Monoclinic Nb2VS6 from first principles

Nb2VS6 was built from NbS2 (R3m) by replacing 33.3% of the Nb by V in an ordered pattern.

Structure relaxed by r2SCAN+D3(BJ) in our DFT code. Relaxed separately: rVV10 (our DFT code).

Computing times, on virtual CPUs of a shared Intel Xeon server
Method | k-points | One run
r2SCAN+D3(BJ) (our DFT code) | 7×7×6 | 3.3 min on 4 CPUs
rVV10 (our DFT code) | 7×7×6 | 2.2 min on 4 CPUs
r2SCAN+rVV10 (our DFT code) | 7×7×6 | 6.2 min on 2 CPUs
HSE06+D3(BJ) (our DFT code) | 7×7×6 | 4.4 min on 16 CPUs
PBEsol+DMFT (w2dynamics) | 8×8×6 | not given
One run is the wall time to compute the 9-atom cell from scratch, at fixed geometry with those k-points, plus any analysis of its bands, orbitals and charges, which differs between methods. DMFT's k-points and times are for primitive cells, which can have fewer atoms, and one run covers its bands and all the iterations of its loop.

r2SCAN+D3(BJ) tends to overstate a metal's moments. The formation energy's elemental references include the S8 molecule. Bulk Nb2VS6 was computed with parallel spins. At its relaxed geometry under rVV10, the lower of two antiparallel starts ends within 15 meV per magnetic atom, so the true order is left open. That test may not hold for r2SCAN+D3(BJ), which finds much larger moments.

The crystal is monoclinic (Cm). Its primitive cell in JSON:
{"lattice_angstrom": [[4.9414, -2.8529, 0.0021], [-4.941, -2.8522, -0.0011], [1.6454, -0.95, -6.0655]], "species": ["S", "S", "S", "S", "S", "S", "V", "Nb", "Nb"], "fractional": [[0.084, 0.6743, 0.7473], [0.4097, 0.3257, 0.7473], [0.7583, 0.0, 0.7477], [0.2416, 0.326, 0.2531], [0.5903, 0.0, 0.2532], [0.9156, 0.674, 0.2531], [0.0, 0.0, 0.0002], [0.3334, 0.6667, 0.9996], [0.6667, 0.3333, 0.9996]]}

Formation energy (eV/atom): r2SCAN+D3(BJ) gives −1.233, rVV10 gives −1.102
Spin moment per atom (μB): r2SCAN+D3(BJ) gives 0.32, rVV10 gives 0.27
Volume per atom (Å³): r2SCAN+D3(BJ) gives 19.00, rVV10 gives 19.45
Bulk modulus (GPa): r2SCAN+D3(BJ) gives 49, rVV10 gives 50

It has no band gap in r2SCAN+D3(BJ), and the states at the Fermi level are mainly Nb d and V d. LDA in the program GPAW disagrees on the spin moment per atom, giving 0.00 μB. VdW-DF2 in the program VASP disagrees on the volume per atom, giving 21.11 Å³. Dynamical mean-field theory (PBEsol+DMFT in w2dynamics; U = 3 eV and J = 0.48 eV on Nb d; U = 4.9 eV and J = 0.64 eV on V d; a static U of 3 eV on S p) describes the paramagnet at 600 K. Such results depend on U and J, and some true Mott insulators stay metals. The paramagnet is a metal whose quasiparticles are damped, so its mass enhancement is rough. It has a mass enhancement of 1.6 and unscreened d moments of up to 0.9 μB.

At 0 K, rVV10 finds no imaginary vibration at the zone centre. Its r2SCAN+D3(BJ) energy of mixing from NbS2 and VS2 in the R3m structure is −7 meV/atom.